Relaxed structures: Nb3W4Mo

One point defect at a time was put into Nb3W4Mo: W-on-Nb antisite (site 1 of 2); Nb vacancy (site 2 of 2). The perfect cell has 32 atoms. Its lattice was held, and the atoms relaxed.

A neutral W-on-Nb antisite (site 1 of 2) in Nb3W4Mo (P4/mmm), 32-atom cell, relaxed in r2SCAN:
{"group": "I4/mmm", "cell": {"a": 6.416, "c": 25.72}, "sites": [["Mo", "4d", 0, 0.5, 0.25], ["Mo", "4e", 0, 0, 0.2499], ["Nb", "2b", 0, 0, 0.5], ["Nb", "4c", 0, 0.5, 0], ["Nb", "4e", 0, 0, 0.1255], ["Nb", "4e", 0, 0, 0.3742], ["Nb", "8g", 0, 0.5, 0.1256], ["W", "2a", 0, 0, 0], ["W", "16m", 0.2485, 0.2485, 0.0627], ["W", "16m", 0.25, 0.25, 0.3105]]}

A neutral W-on-Nb antisite (site 1 of 2) in Nb3W4Mo (P4/mmm), 32-atom cell, relaxed in PBEsol:
{"group": "I4/mmm", "cell": {"a": 6.374, "c": 25.566}, "sites": [["Mo", "4d", 0, 0.5, 0.25], ["Mo", "4e", 0, 0, 0.2499], ["Nb", "2b", 0, 0, 0.5], ["Nb", "4c", 0, 0.5, 0], ["Nb", "4e", 0, 0, 0.1255], ["Nb", "4e", 0, 0, 0.3742], ["Nb", "8g", 0, 0.5, 0.1257], ["W", "2a", 0, 0, 0], ["W", "16m", 0.2487, 0.2487, 0.0628], ["W", "16m", 0.25, 0.25, 0.3107]]}

A neutral Nb vacancy (site 2 of 2) in Nb3W4Mo (P4/mmm), 32-atom cell, relaxed in r2SCAN:
{"group": "I4mm", "cell": {"a": 6.416, "c": 25.72}, "sites": [["Mo", "2a", 0, 0, 0.2484], ["Mo", "2a", 0, 0, 0.7494], ["Mo", "4b", 0, 0.5, 0.2494], ["Nb", "2a", 0, 0, 0.0011], ["Nb", "2a", 0, 0, 0.3732], ["Nb", "2a", 0, 0, 0.4996], ["Nb", "2a", 0, 0, 0.6258], ["Nb", "2a", 0, 0, 0.8747], ["Nb", "4b", 0, 0.5, 0.0008], ["Nb", "4b", 0, 0.5, 0.1263], ["Nb", "4b", 0, 0.5, 0.3743], ["W", "8c", 0.247, 0.247, 0.1887], ["W", "8c", 0.2476, 0.2476, 0.0645], ["W", "8c", 0.2497, 0.2497, 0.8097], ["W", "8c", 0.2498, 0.2498, 0.4372]]}

A neutral Nb vacancy (site 2 of 2) in Nb3W4Mo (P4/mmm), 32-atom cell, relaxed in PBEsol:
{"group": "I4mm", "cell": {"a": 6.374, "c": 25.566}, "sites": [["Mo", "2a", 0, 0, 0.2486], ["Mo", "2a", 0, 0, 0.7492], ["Mo", "4b", 0, 0.5, 0.2494], ["Nb", "2a", 0, 0, 0.001], ["Nb", "2a", 0, 0, 0.3733], ["Nb", "2a", 0, 0, 0.4999], ["Nb", "2a", 0, 0, 0.6258], ["Nb", "2a", 0, 0, 0.8746], ["Nb", "4b", 0, 0.5, 0.0008], ["Nb", "4b", 0, 0.5, 0.1262], ["Nb", "4b", 0, 0.5, 0.3743], ["W", "8c", 0.2471, 0.2471, 0.1885], ["W", "8c", 0.2479, 0.2479, 0.0644], ["W", "8c", 0.2498, 0.2498, 0.8099], ["W", "8c", 0.25, 0.25, 0.4372]]}
